Computed properties of CaLa2Sc (P-3m1)

This crystal was modelled from CaLa2Zr (P-3m1; itself made from LaY by substitution) by replacing Zr by Sc.

Method
The geometry is from PBE (VASP, 450 eV cutoff) under symmetry constraints. Values from the machine-learned potential PET-OMAD-S follow a separate relaxation.

Computing times, on virtual CPUs of a shared server
Method | k-points | One run
PBE (VASP) | 12×12×3 | 2.3 min on 1 CPU
PET-OMAD-S | n/a | under 1 s on 1 CPU
One run is the wall time to compute the 4-atom cell from scratch, at fixed geometry with those k-points, plus any analysis of its bands, orbitals and charges, which differs between methods.

The density of states is a broadened average over interpolated bands, and can be 20% or more from the value at the Fermi level itself. The Fermi velocity is from interpolated bands, which at times puts it 10 to 20% too low.

Properties
Formation energy (eV/atom): PBE gives 0.093, PET-OMAD-S gives 0.101
Volume per atom (Å³): PBE gives 35.03, PET-OMAD-S gives 33.04
Bulk modulus (GPa): PET-OMAD-S gives 25
Density of states at E_F (states/eV per atom): PBE gives 1.46
Highest phonon at Γ (cm⁻¹): PET-OMAD-S gives 150
Mean Fermi velocity (10⁵ m/s): PBE gives 1.9

It has no band gap in PBE, and the states at the Fermi level are mainly La d and Sc d. PBE in the program GPAW has no result, as it didn't converge within the allowed steps.

Stability
At 0 K, local-orbital optB88-vdW in the program CP2K finds no imaginary vibration at the zone centre, though PET-OMAD-S finds it unstable, with imaginary vibration in a supercell of 64 atoms (down to 53i cm⁻¹). In PBE it is unstable against its elements.

Structure
Trigonal, P-3m1 (No. 164), with a = 3.654 Å, c = 12.118 Å
Ca 1b (0, 0, 1/2)
Sc 1a (0, 0, 0)
La 2d (2/3, 1/3, 0.2247)